Relaxed structures: TiSn3S5Se3

In TiSn3S5Se3, every Sn atom was replaced by Zr, Nb, Mo or Hf. Each began in the structure of TiSn3S5Se3, and the atoms and the lattice relaxed within its symmetry.

TiSn3S5Se3 (P3m1), relaxed in rVV10 (our DFT code):
{"group": "P3m1", "cell": {"a": 3.736, "c": 23.85}, "sites": [["S", "1a", 0, 0, 0.0001], ["S", "1a", 0, 0, 0.7541], ["S", "1b", "1/3", "2/3", 0.1252], ["S", "1c", "2/3", "1/3", 0.3662], ["S", "1c", "2/3", "1/3", 0.8794], ["Se", "1a", 0, 0, 0.2499], ["Se", "1a", 0, 0, 0.4902], ["Se", "1b", "1/3", "2/3", 0.63], ["Sn", "1b", "1/3", "2/3", 0.817], ["Sn", "1c", "2/3", "1/3", 0.0627], ["Sn", "1c", "2/3", "1/3", 0.5602], ["Ti", "1b", "1/3", "2/3", 0.315]]}

TiSn3S5Se3 (P3m1), relaxed in optPBE-vdW (VASP):
{"group": "P3m1", "cell": {"a": 3.721, "c": 24.649}, "sites": [["S", "1a", 0, 0, 0.0025], ["S", "1a", 0, 0, 0.7561], ["S", "1b", "1/3", "2/3", 0.1233], ["S", "1c", "2/3", "1/3", 0.365], ["S", "1c", "2/3", "1/3", 0.8769], ["Se", "1a", 0, 0, 0.2523], ["Se", "1a", 0, 0, 0.4923], ["Se", "1b", "1/3", "2/3", 0.6271], ["Sn", "1b", "1/3", "2/3", 0.8166], ["Sn", "1c", "2/3", "1/3", 0.0629], ["Sn", "1c", "2/3", "1/3", 0.5598], ["Ti", "1b", "1/3", "2/3", 0.3151]]}

TiSn3S5Se3 (P3m1), relaxed in r2SCAN+rVV10 (our DFT code):
{"group": "P3m1", "cell": {"a": 3.665, "c": 24.185}, "sites": [["S", "1a", 0, 0, 0.0023], ["S", "1a", 0, 0, 0.7557], ["S", "1b", "1/3", "2/3", 0.1233], ["S", "1c", "2/3", "1/3", 0.3664], ["S", "1c", "2/3", "1/3", 0.8767], ["Se", "1a", 0, 0, 0.2521], ["Se", "1a", 0, 0, 0.4925], ["Se", "1b", "1/3", "2/3", 0.6269], ["Sn", "1b", "1/3", "2/3", 0.8163], ["Sn", "1c", "2/3", "1/3", 0.0629], ["Sn", "1c", "2/3", "1/3", 0.5597], ["Ti", "1b", "1/3", "2/3", 0.3151]]}

TiZr3S5Se3 (P3m1), relaxed in rVV10 (our DFT code):
{"group": "P3m1", "cell": {"a": 3.691, "c": 24.037}, "sites": [["S", "1a", 0, 0, 0.0014], ["S", "1a", 0, 0, 0.7557], ["S", "1b", "1/3", "2/3", 0.1232], ["S", "1c", "2/3", "1/3", 0.3662], ["S", "1c", "2/3", "1/3", 0.8776], ["Se", "1a", 0, 0, 0.2491], ["Se", "1a", 0, 0, 0.4922], ["Se", "1b", "1/3", "2/3", 0.6299], ["Ti", "1b", "1/3", "2/3", 0.3144], ["Zr", "1b", "1/3", "2/3", 0.8168], ["Zr", "1c", "2/3", "1/3", 0.0623], ["Zr", "1c", "2/3", "1/3", 0.5612]]}

TiZr3S5Se3 (P3m1), relaxed in optPBE-vdW (VASP):
{"group": "P3m1", "cell": {"a": 3.683, "c": 24.664}, "sites": [["S", "1a", 0, 0, 0.003], ["S", "1a", 0, 0, 0.7572], ["S", "1b", "1/3", "2/3", 0.1216], ["S", "1c", "2/3", "1/3", 0.3651], ["S", "1c", "2/3", "1/3", 0.8758], ["Se", "1a", 0, 0, 0.251], ["Se", "1a", 0, 0, 0.4941], ["Se", "1b", "1/3", "2/3", 0.6279], ["Ti", "1b", "1/3", "2/3", 0.3143], ["Zr", "1b", "1/3", "2/3", 0.8167], ["Zr", "1c", "2/3", "1/3", 0.0623], ["Zr", "1c", "2/3", "1/3", 0.5611]]}

TiZr3S5Se3 (P3m1), relaxed in r2SCAN+rVV10 (our DFT code):
{"group": "P3m1", "cell": {"a": 3.662, "c": 24.124}, "sites": [["S", "1a", 0, 0, 0.0025], ["S", "1a", 0, 0, 0.7563], ["S", "1b", "1/3", "2/3", 0.1226], ["S", "1c", "2/3", "1/3", 0.3656], ["S", "1c", "2/3", "1/3", 0.8763], ["Se", "1a", 0, 0, 0.2508], ["Se", "1a", 0, 0, 0.4936], ["Se", "1b", "1/3", "2/3", 0.6282], ["Ti", "1b", "1/3", "2/3", 0.3141], ["Zr", "1b", "1/3", "2/3", 0.8164], ["Zr", "1c", "2/3", "1/3", 0.0626], ["Zr", "1c", "2/3", "1/3", 0.561]]}

TiNb3S5Se3 (P3m1), relaxed in optPBE-vdW (VASP):
{"group": "P3m1", "cell": {"a": 3.443, "c": 24.959}, "sites": [["Nb", "1b", "1/3", "2/3", 0.8165], ["Nb", "1c", "2/3", "1/3", 0.061], ["Nb", "1c", "2/3", "1/3", 0.5625], ["S", "1a", 0, 0, 0.7553], ["S", "1a", 0, 0, 0.9998], ["S", "1b", "1/3", "2/3", 0.122], ["S", "1c", "2/3", "1/3", 0.3688], ["S", "1c", "2/3", "1/3", 0.8775], ["Se", "1a", 0, 0, 0.2479], ["Se", "1a", 0, 0, 0.4943], ["Se", "1b", "1/3", "2/3", 0.6307], ["Ti", "1b", "1/3", "2/3", 0.3137]]}

TiNb3S5Se3 (P3m1), relaxed in r2SCAN+rVV10 (our DFT code):
{"group": "P3m1", "cell": {"a": 3.423, "c": 24.414}, "sites": [["Nb", "1b", "1/3", "2/3", 0.8164], ["Nb", "1c", "2/3", "1/3", 0.0611], ["Nb", "1c", "2/3", "1/3", 0.5624], ["S", "1a", 0, 0, 0.7545], ["S", "1a", 0, 0, 0.9993], ["S", "1b", "1/3", "2/3", 0.1228], ["S", "1c", "2/3", "1/3", 0.3693], ["S", "1c", "2/3", "1/3", 0.8782], ["Se", "1a", 0, 0, 0.2475], ["Se", "1a", 0, 0, 0.4938], ["Se", "1b", "1/3", "2/3", 0.631], ["Ti", "1b", "1/3", "2/3", 0.3135]]}

TiMo3S5Se3 (P3m1), unstable to distortion according to a learned potential, relaxed in rVV10 (our DFT code):
{"group": "P3m1", "cell": {"a": 3.338, "c": 24.48}, "sites": [["Mo", "1b", "1/3", "2/3", 0.8174], ["Mo", "1c", "2/3", "1/3", 0.0585], ["Mo", "1c", "2/3", "1/3", 0.5645], ["S", "1a", 0, 0, 0.7548], ["S", "1a", 0, 0, 0.9959], ["S", "1b", "1/3", "2/3", 0.1211], ["S", "1c", "2/3", "1/3", 0.3715], ["S", "1c", "2/3", "1/3", 0.8801], ["Se", "1a", 0, 0, 0.2438], ["Se", "1a", 0, 0, 0.4942], ["Se", "1b", "1/3", "2/3", 0.6349], ["Ti", "1b", "1/3", "2/3", 0.3132]]}

TiMo3S5Se3 (P3m1), unstable to distortion according to a learned potential, relaxed in optPBE-vdW (VASP):
{"group": "P3m1", "cell": {"a": 3.322, "c": 25.019}, "sites": [["Mo", "1b", "1/3", "2/3", 0.8172], ["Mo", "1c", "2/3", "1/3", 0.0582], ["Mo", "1c", "2/3", "1/3", 0.5646], ["S", "1a", 0, 0, 0.756], ["S", "1a", 0, 0, 0.9971], ["S", "1b", "1/3", "2/3", 0.1194], ["S", "1c", "2/3", "1/3", 0.3707], ["S", "1c", "2/3", "1/3", 0.8784], ["Se", "1a", 0, 0, 0.2457], ["Se", "1a", 0, 0, 0.496], ["Se", "1b", "1/3", "2/3", 0.6333], ["Ti", "1b", "1/3", "2/3", 0.3134]]}

TiMo3S5Se3 (P3m1), unstable to distortion according to a learned potential, relaxed in r2SCAN+rVV10 (our DFT code):
{"group": "P3m1", "cell": {"a": 3.3, "c": 24.374}, "sites": [["Mo", "1b", "1/3", "2/3", 0.8172], ["Mo", "1c", "2/3", "1/3", 0.0583], ["Mo", "1c", "2/3", "1/3", 0.5647], ["S", "1a", 0, 0, 0.7553], ["S", "1a", 0, 0, 0.9964], ["S", "1b", "1/3", "2/3", 0.1202], ["S", "1c", "2/3", "1/3", 0.3713], ["S", "1c", "2/3", "1/3", 0.8791], ["Se", "1a", 0, 0, 0.245], ["Se", "1a", 0, 0, 0.4956], ["Se", "1b", "1/3", "2/3", 0.6338], ["Ti", "1b", "1/3", "2/3", 0.313]]}

TiHf3S5Se3 (P3m1), relaxed in rVV10 (our DFT code):
{"group": "P3m1", "cell": {"a": 3.667, "c": 24.096}, "sites": [["Hf", "1b", "1/3", "2/3", 0.8167], ["Hf", "1c", "2/3", "1/3", 0.062], ["Hf", "1c", "2/3", "1/3", 0.5612], ["S", "1a", 0, 0, 0.0016], ["S", "1a", 0, 0, 0.7562], ["S", "1b", "1/3", "2/3", 0.1224], ["S", "1c", "2/3", "1/3", 0.367], ["S", "1c", "2/3", "1/3", 0.8769], ["Se", "1a", 0, 0, 0.2492], ["Se", "1a", 0, 0, 0.493], ["Se", "1b", "1/3", "2/3", 0.6293], ["Ti", "1b", "1/3", "2/3", 0.3146]]}

TiHf3S5Se3 (P3m1), relaxed in optPBE-vdW (VASP):
{"group": "P3m1", "cell": {"a": 3.655, "c": 24.708}, "sites": [["Hf", "1b", "1/3", "2/3", 0.8166], ["Hf", "1c", "2/3", "1/3", 0.062], ["Hf", "1c", "2/3", "1/3", 0.5612], ["S", "1a", 0, 0, 0.0032], ["S", "1a", 0, 0, 0.7577], ["S", "1b", "1/3", "2/3", 0.1206], ["S", "1c", "2/3", "1/3", 0.3658], ["S", "1c", "2/3", "1/3", 0.8752], ["Se", "1a", 0, 0, 0.2509], ["Se", "1a", 0, 0, 0.495], ["Se", "1b", "1/3", "2/3", 0.6273], ["Ti", "1b", "1/3", "2/3", 0.3145]]}

TiHf3S5Se3 (P3m1), relaxed in r2SCAN+rVV10 (our DFT code):
{"group": "P3m1", "cell": {"a": 3.63, "c": 24.18}, "sites": [["Hf", "1b", "1/3", "2/3", 0.8163], ["Hf", "1c", "2/3", "1/3", 0.0623], ["Hf", "1c", "2/3", "1/3", 0.5611], ["S", "1a", 0, 0, 0.0027], ["S", "1a", 0, 0, 0.7567], ["S", "1b", "1/3", "2/3", 0.1217], ["S", "1c", "2/3", "1/3", 0.3664], ["S", "1c", "2/3", "1/3", 0.8757], ["Se", "1a", 0, 0, 0.2507], ["Se", "1a", 0, 0, 0.4944], ["Se", "1b", "1/3", "2/3", 0.6276], ["Ti", "1b", "1/3", "2/3", 0.3143]]}

TiMo3S5Se3 (P3m1), held on the lattice of TiSn3S5Se3, spin-polarized, relaxed in rVV10 (our DFT code):
{"group": "P3m1", "cell": {"a": 3.736, "c": 23.859}, "sites": [["Mo", "1b", "1/3", "2/3", 0.8175], ["Mo", "1c", "2/3", "1/3", 0.0574], ["Mo", "1c", "2/3", "1/3", 0.5673], ["S", "1a", 0, 0, 0.0023], ["S", "1a", 0, 0, 0.7618], ["S", "1b", "1/3", "2/3", 0.1119], ["S", "1c", "2/3", "1/3", 0.3651], ["S", "1c", "2/3", "1/3", 0.8714], ["Se", "1a", 0, 0, 0.2477], ["Se", "1a", 0, 0, 0.5028], ["Se", "1b", "1/3", "2/3", 0.6316], ["Ti", "1b", "1/3", "2/3", 0.3131]]}

TiMo3S5Se3 (P3m1), held on the lattice of TiSn3S5Se3, spin-polarized, relaxed in optPBE-vdW (VASP):
{"group": "P3m1", "cell": {"a": 3.722, "c": 24.648}, "sites": [["Mo", "1b", "1/3", "2/3", 0.8172], ["Mo", "1c", "2/3", "1/3", 0.0575], ["Mo", "1c", "2/3", "1/3", 0.5668], ["S", "1a", 0, 0, 0.0045], ["S", "1a", 0, 0, 0.7638], ["S", "1b", "1/3", "2/3", 0.1101], ["S", "1c", "2/3", "1/3", 0.3637], ["S", "1c", "2/3", "1/3", 0.8695], ["Se", "1a", 0, 0, 0.2502], ["Se", "1a", 0, 0, 0.5048], ["Se", "1b", "1/3", "2/3", 0.6287], ["Ti", "1b", "1/3", "2/3", 0.3132]]}

TiMo3S5Se3 (P3m1), held on the lattice of TiSn3S5Se3, spin-polarized, relaxed in r2SCAN+rVV10 (our DFT code):
{"group": "P3m1", "cell": {"a": 3.665, "c": 24.181}, "sites": [["Mo", "1b", "1/3", "2/3", 0.817], ["Mo", "1c", "2/3", "1/3", 0.0566], ["Mo", "1c", "2/3", "1/3", 0.5684], ["S", "1a", 0, 0, 0.0023], ["S", "1a", 0, 0, 0.7621], ["S", "1b", "1/3", "2/3", 0.1104], ["S", "1c", "2/3", "1/3", 0.3645], ["S", "1c", "2/3", "1/3", 0.8703], ["Se", "1a", 0, 0, 0.2493], ["Se", "1a", 0, 0, 0.5056], ["Se", "1b", "1/3", "2/3", 0.6309], ["Ti", "1b", "1/3", "2/3", 0.3125]]}
